Monoclinic Sb3S4 from first principles

This crystal was derived from Bi3Te4 (R-3m) by replacing Te by S, then replacing Bi by Sb.

How was it computed?
r2SCAN+rVV10: meta-GGA DFT (VASP), gave the structure
rev-vdW-DF2: plane-wave DFT (VASP), relaxed for itself

Computing times, on virtual CPUs of a shared Intel Xeon server
Method | k-points | One run
r2SCAN+rVV10 (VASP) | 11×11×3 | 4.1 min on 4 CPUs
rev-vdW-DF2 (VASP) | 11×11×3 | 2.5 min on 2 CPUs
SCAN+rVV10 (VASP) | 11×11×3 | 2.9 min on 4 CPUs
One run is the wall time to compute the 7-atom cell from scratch, at fixed geometry with those k-points, plus any analysis of its bands, orbitals and charges, which differs between methods.

A machine-learned potential finds that this structure, once disturbed, distorts and gains at least 20 meV per atom. The formation energy's elemental references include the S8 molecule. The density of states is a broadened average over interpolated bands, and can be 20% or more from the value at the Fermi level itself.

Where are the atoms?
The crystal is monoclinic (C2/m). Its primitive cell in POSCAR format:
Sb3S4
1.0
1.8886 3.8119 0.0392
-1.8886 3.8119 0.0392
0 -2.415 12.1427
S Sb
4 3
Direct
0.1452 0.1452 0.3872
0.8548 0.8548 0.6128
0.3003 0.3003 0.8717
0.6997 0.6997 0.1283
0 0 0
0.4805 0.4805 0.2768
0.5195 0.5195 0.7232

What does the calculation predict?
Property | r2SCAN+rVV10 | rev-vdW-DF2
Formation energy (eV/atom) | −0.209 | −0.268
Volume per atom (Å³) | 25.03 | 24.31
Density of states at E_F (states/eV per atom) | 0.15 | 0.28

It has no band gap in r2SCAN+rVV10, and the states at the Fermi level are mainly Sb p and S p. Local-orbital vdW-DF-cx in the program SIESTA disagrees on the formation energy, giving −0.391 eV/atom.